Sr2PbS3 (C2/c)

This crystal was modelled from Sr2SnS3 (Immm) by rearranging the Sr and Sn atoms into a pattern of space group C2/c, then replacing Sn by Pb.

Method
r2SCAN: meta-GGA DFT (VASP), gave the structure
HSE06: hybrid DFT (VASP), at the r2SCAN geometry
PBEsol: plane-wave DFT (VASP), relaxed for itself

Computing times, on virtual CPUs of a shared Intel Xeon server
Method | k-points | One run
r2SCAN (VASP) | 4×4×4 | 3.7 min on 4 CPUs
PBEsol (VASP) | 4×4×4 | 2.5 min on 2 CPUs
B3PW91 (VASP) | 2×2×2 | 3 min on 6 CPUs
HSE06 (VASP) | 2×2×2 | 2.9 min on 6 CPUs
One run is the wall time to compute the 12-atom cell from scratch, at fixed geometry with those k-points, plus any analysis of its bands, orbitals and charges, which differs between methods.

Spin-orbit coupling is left out of the properties listed below, though the crystal holds Pb. The formation energy's elemental references include the S8 molecule. Optical values are for the mean permittivity over polarisations, from direct transitions, broadened by 0.1 eV or more, and lack excitons, local fields and phonons. They have a k-mesh of their own (6×6×6), which can leave them a few per cent off. For HSE06 they come from the transitions of r2SCAN, all moved by the difference between the direct gaps, which can jump by a few tenths of an eV where that gap changes its k-point or its bands. The onset of absorption is not the band gap. In tests on known crystals, it was typically 23% too low in PBEsol and 8% too low in r2SCAN, but 9% too high with the hybrid HSE06. In tests on transparent crystals, the index at 589 nm was typically 11% too high in PBEsol and 6% too high in r2SCAN, and 3 or 4% off with the hybrid HSE06.

Structure
The crystal is monoclinic (C2/c). Its primitive cell in fractional coordinates:
a, b, c = 7.389, 7.381, 7.381 Å; α, β, γ = 99.63°, 120.04°, 70.48°
S 0.2515 0.2496 0.9992
S 0.7478 0.7504 0.9992
S 0.9152 0.2504 0.3341
S 0.4189 0.7496 0.3341
S 0.5833 0.25 0.6667
S 0.0833 0.75 0.6667
Sr 0.8354 0.5 0.6708
Sr 0.3313 0 0.6626
Sr 0.6667 0 0.3334
Sr 0.5 0.5 0.9999
Pb 0.1666 0.5 0.3331
Pb 0.0001 0 0.0002

Properties
Band gap (eV): r2SCAN gives 2.94, HSE06 gives 3.27, PBEsol gives 2.45
Formation energy (eV/atom): r2SCAN gives −1.872, PBEsol gives −1.645
Volume per atom (Å³): r2SCAN gives 27.37, PBEsol gives 26.43
Onset of strong absorption (10 per μm), in eV: r2SCAN gives 3.13, HSE06 gives 3.45, PBEsol gives 2.75
Reflectance at 589 nm (%): r2SCAN gives 21.8, HSE06 gives 20.2, PBEsol gives 26.5

In r2SCAN the gap is direct in this ordered cell; the valence edge is mainly S p and Pb s; the conduction edge is mainly Pb p.

Stability
At 0 K, the machine-learned potential SevenNet-l3i5 finds no imaginary vibration at the zone centre.